Relaxed structures: SrHfCO

Biaxial strain was applied to SrHfCO in the (0001) plane. Positive strain is tensile. The atoms and the rest of the lattice relaxed, so that the only stress is the imposed one.

SrHfCO (R3m), -0.8% biaxial strain in the (0001) plane, relaxed in PBE (VASP):
{"group": "R3m", "cell": {"a": 3.401, "c": 17.943}, "sites": [["C", "3a", 0, 0, 0.2695], ["Hf", "3a", 0, 0, 0.9931], ["O", "3a", 0, 0, 0.7393], ["Sr", "3a", 0, 0, 0.4981]]}

SrHfCO (R3m), -1.6% biaxial strain in the (0001) plane, relaxed in PBE (VASP):
{"group": "R3m", "cell": {"a": 3.374, "c": 18.008}, "sites": [["C", "3a", 0, 0, 0.2691], ["Hf", "3a", 0, 0, 0.9933], ["O", "3a", 0, 0, 0.7391], ["Sr", "3a", 0, 0, 0.4984]]}

SrHfCO (R3m), -2.4% biaxial strain in the (0001) plane, relaxed in PBE (VASP):
{"group": "R3m", "cell": {"a": 3.346, "c": 18.074}, "sites": [["C", "3a", 0, 0, 0.7312], ["Hf", "3a", 0, 0, 0.0065], ["O", "3a", 0, 0, 0.2611], ["Sr", "3a", 0, 0, 0.5012]]}

SrHfCO (R3m), -2.4% biaxial strain in the (0001) plane, other dimensions held, relaxed in PBE (VASP):
{"group": "R3m", "cell": {"a": 3.346, "c": 17.877}, "sites": [["C", "3a", 0, 0, 0.7313], ["Hf", "3a", 0, 0, 0.0064], ["O", "3a", 0, 0, 0.2609], ["Sr", "3a", 0, 0, 0.5015]]}
